Relaxed structures: YTi2Pd9

In YTi2Pd9, one Pd atom in 18 (site 4 of 4) was replaced by Cu or Pt. All runs used one cell of 24 atoms, in which the atoms and the lattice relaxed.

YTi2Pd9 (P4/mmm), relaxed in r2SCAN+rVV10:
{"group": "P4/mmm", "cell": {"a": 3.946, "c": 11.822}, "sites": [["Pd", "1c", 0.5, 0.5, 0], ["Pd", "2e", 0, 0.5, 0.5], ["Pd", "2h", 0.5, 0.5, 0.34], ["Pd", "4i", 0, 0.5, 0.181], ["Ti", "2g", 0, 0, 0.3362], ["Y", "1a", 0, 0, 0]]}

Cu substituting for Pd (site 4 of 4) in YTi2Pd9 (P4/mmm), 1 in 18, relaxed in r2SCAN:
24
Lattice="-3.9237 -3.9741 0 3.9237 -3.9741 0 0 3.9741 11.8659" pbc="T T T"
Pd -1.917 -5.961 0.04
Pd 1.917 -5.961 0.04
Cu 0 -5.961 2.138
Pd -1.962 -3.974 2.142
Pd 1.962 -3.974 2.142
Pd 0 -1.987 2.171
Ti 0 -3.951 4.022
Pd -2.049 -1.987 4.001
Pd 2.049 -1.987 4.001
Ti 0 -0.023 4.022
Pd -1.962 -3.974 5.913
Pd 1.962 -3.974 5.913
Pd 0 -1.987 5.867
Pd 0 1.987 5.96
Pd -1.935 -1.987 7.824
Pd 1.935 -1.987 7.824
Ti 0 -3.968 7.887
Ti 0 -0.006 7.887
Pd 0 -1.987 9.743
Pd -1.962 0 9.717
Pd 1.962 0 9.717
Pd 0 1.987 9.712
Y 0 0.033 11.855
Y 0 3.941 11.855

Cu substituting for Pd (site 4 of 4) in YTi2Pd9 (P4/mmm), 1 in 18, relaxed in PBEsol:
24
Lattice="-3.8961 -3.942 0 3.8961 -3.942 0 0 3.942 11.7818" pbc="T T T"
Pd -1.91 -5.913 0.035
Pd 1.91 -5.913 0.035
Cu 0 -5.913 2.117
Pd -1.948 -3.942 2.119
Pd 1.948 -3.942 2.119
Pd 0 -1.971 2.143
Ti 0 -3.919 3.989
Pd -2.024 -1.971 3.971
Pd 2.024 -1.971 3.971
Ti 0 -0.023 3.989
Pd 0 -1.971 5.834
Pd -1.948 -3.942 5.873
Pd 1.948 -3.942 5.873
Pd 0 1.971 5.909
Ti 0 -3.939 7.834
Pd -1.927 -1.971 7.773
Pd 1.927 -1.971 7.773
Ti 0 -0.003 7.834
Pd 0 -1.971 9.677
Pd -1.948 0 9.657
Pd 1.948 0 9.657
Pd 0 1.971 9.655
Y 0 0.027 11.772
Y 0 3.915 11.772

Cu substituting for Pd (site 4 of 4) in YTi2Pd9 (P4/mmm), 1 in 18, relaxed in r2SCAN+rVV10:
24
Lattice="-3.9088 -3.9577 0 3.9088 -3.9577 0 0 3.9577 11.8163" pbc="T T T"
Pd -1.912 -5.937 0.039
Pd 1.912 -5.937 0.039
Cu 0 -5.937 2.126
Pd -1.954 -3.958 2.129
Pd 1.954 -3.958 2.129
Pd 0 -1.979 2.157
Ti 0 -3.936 4.002
Pd -2.039 -1.979 3.984
Pd 2.039 -1.979 3.984
Ti 0 -0.022 4.002
Pd 0 -1.979 5.845
Pd -1.954 -3.958 5.889
Pd 1.954 -3.958 5.889
Pd 0 1.979 5.933
Pd -1.93 -1.979 7.793
Pd 1.93 -1.979 7.793
Ti 0 -3.953 7.854
Ti 0 -0.005 7.854
Pd 0 -1.979 9.704
Pd -1.954 0 9.681
Pd 1.954 0 9.681
Pd 0 1.979 9.677
Y 0 0.031 11.806
Y 0 3.926 11.806

Pt substituting for Pd (site 4 of 4) in YTi2Pd9 (P4/mmm), 1 in 18, relaxed in r2SCAN:
24
Lattice="-3.9704 -3.9578 0 3.9704 -3.9578 0 0 3.9578 11.8716" pbc="T T T"
Pd -1.981 -5.937 0.001
Pd 1.981 -5.937 0.001
Pd -1.985 -3.958 2.148
Pd 1.985 -3.958 2.148
Pd 0 -1.979 2.15
Pt 0 -5.937 2.174
Ti 0 -3.98 3.98
Pd -1.968 -1.979 4.042
Pd 1.968 -1.979 4.042
Ti 0 0.022 3.98
Pd 0 -1.979 5.944
Pd -1.985 0 5.94
Pd 1.985 0 5.94
Pd 0 1.979 5.938
Pd -1.99 -1.979 7.835
Pd 1.99 -1.979 7.835
Ti 0 -3.954 7.876
Ti 0 -0.004 7.876
Pd 0 -1.979 9.712
Pd -1.985 0 9.719
Pd 1.985 0 9.719
Pd 0 1.979 9.722
Y 0 0.001 11.868
Y 0 3.957 11.868

Pt substituting for Pd (site 4 of 4) in YTi2Pd9 (P4/mmm), 1 in 18, relaxed in PBEsol:
24
Lattice="-3.9373 -3.9288 0 3.9373 -3.9288 0 0 3.9288 11.7939" pbc="T T T"
Pd -1.962 -5.893 0
Pd 1.962 -5.893 0
Pt 0 -5.893 2.148
Pd -1.969 -3.929 2.127
Pd 1.969 -3.929 2.127
Pd 0 -1.964 2.128
Ti 0 -3.945 3.957
Pd -1.955 -1.964 4.012
Pd 1.955 -1.964 4.012
Ti 0 0.017 3.957
Pd 0 -1.964 5.903
Pd -1.969 0 5.901
Pd 1.969 0 5.901
Pd 0 1.964 5.899
Ti 0 -3.925 7.828
Pd -1.972 -1.964 7.787
Pd 1.972 -1.964 7.787
Ti 0 -0.004 7.828
Pd 0 -1.964 9.658
Pd -1.969 0 9.663
Pd 1.969 0 9.663
Pd 0 1.964 9.666
Y 0 0.004 11.789
Y 0 3.925 11.789

Pt substituting for Pd (site 4 of 4) in YTi2Pd9 (P4/mmm), 1 in 18, relaxed in r2SCAN+rVV10:
24
Lattice="-3.9537 -3.942 0 3.9537 -3.942 0 0 3.942 11.8239" pbc="T T T"
Pd -1.972 -5.913 0
Pd 1.972 -5.913 0
Pd -1.977 -3.942 2.136
Pd 1.977 -3.942 2.136
Pd 0 -1.971 2.136
Pt 0 -5.913 2.161
Ti 0 -3.961 3.965
Pd -1.959 -1.971 4.024
Pd 1.959 -1.971 4.024
Ti 0 0.019 3.965
Pd 0 -1.971 5.92
Pd -1.977 0 5.916
Pd 1.977 0 5.916
Pd 0 1.971 5.913
Ti 0 -3.939 7.845
Pd -1.981 -1.971 7.805
Pd 1.981 -1.971 7.805
Ti 0 -0.003 7.845
Pd 0 -1.971 9.677
Pd -1.977 0 9.684
Pd 1.977 0 9.684
Pd 0 1.971 9.687
Y 0 0.002 11.82
Y 0 3.94 11.82
